Relaxed structures: Sc2GaAlO6

Biaxial strain was applied to Sc2GaAlO6 in the (0001) plane. Positive strain is tensile. The atoms and the rest of the lattice relaxed, so that the only stress is the imposed one.

Sc2GaAlO6 (P-6m2), unstable to distortion according to a learned potential, relaxed in LDA (VASP):
{"group": "P-6m2", "cell": {"a": 3.23, "c": 11.512}, "sites": [["Al", "1a", 0, 0, 0], ["Ga", "1d", "1/3", "2/3", 0.5], ["O", "1e", "2/3", "1/3", 0], ["O", "1f", "2/3", "1/3", 0.5], ["O", "2g", 0, 0, 0.1599], ["O", "2h", "1/3", "2/3", 0.331], ["Sc", "2i", "2/3", "1/3", 0.2451]]}

Sc2GaAlO6 (P-6m2), -1% biaxial strain in the (0001) plane, relaxed in LDA (VASP):
{"group": "P-6m2", "cell": {"a": 3.197, "c": 11.625}, "sites": [["Al", "1a", 0, 0, 0], ["Ga", "1d", "1/3", "2/3", 0.5], ["O", "1e", "2/3", "1/3", 0], ["O", "1f", "2/3", "1/3", 0.5], ["O", "2g", 0, 0, 0.1593], ["O", "2h", "1/3", "2/3", 0.3317], ["Sc", "2i", "2/3", "1/3", 0.2451]]}

Sc2GaAlO6 (P-6m2), -2% biaxial strain in the (0001) plane, relaxed in LDA (VASP):
{"group": "P-6m2", "cell": {"a": 3.165, "c": 11.736}, "sites": [["Al", "1a", 0, 0, 0], ["Ga", "1d", "1/3", "2/3", 0.5], ["O", "1e", "2/3", "1/3", 0], ["O", "1f", "2/3", "1/3", 0.5], ["O", "2g", 0, 0, 0.1587], ["O", "2h", "1/3", "2/3", 0.3323], ["Sc", "2i", "2/3", "1/3", 0.2451]]}

Sc2GaAlO6 (P-6m2), -3% biaxial strain in the (0001) plane, relaxed in LDA (VASP):
{"group": "P-6m2", "cell": {"a": 3.133, "c": 11.844}, "sites": [["Al", "1a", 0, 0, 0], ["Ga", "1d", "1/3", "2/3", 0.5], ["O", "1e", "2/3", "1/3", 0], ["O", "1f", "2/3", "1/3", 0.5], ["O", "2g", 0, 0, 0.1581], ["O", "2h", "1/3", "2/3", 0.3329], ["Sc", "2i", "2/3", "1/3", 0.2452]]}

Sc2GaAlO6 (P-6m2), -3% biaxial strain in the (0001) plane, other dimensions held, relaxed in LDA (VASP):
{"group": "P-6m2", "cell": {"a": 3.133, "c": 11.513}, "sites": [["Al", "1a", 0, 0, 0], ["Ga", "1d", "1/3", "2/3", 0.5], ["O", "1e", "2/3", "1/3", 0], ["O", "1f", "2/3", "1/3", 0.5], ["O", "2g", 0, 0, 0.1588], ["O", "2h", "1/3", "2/3", 0.3323], ["Sc", "2i", "2/3", "1/3", 0.2452]]}
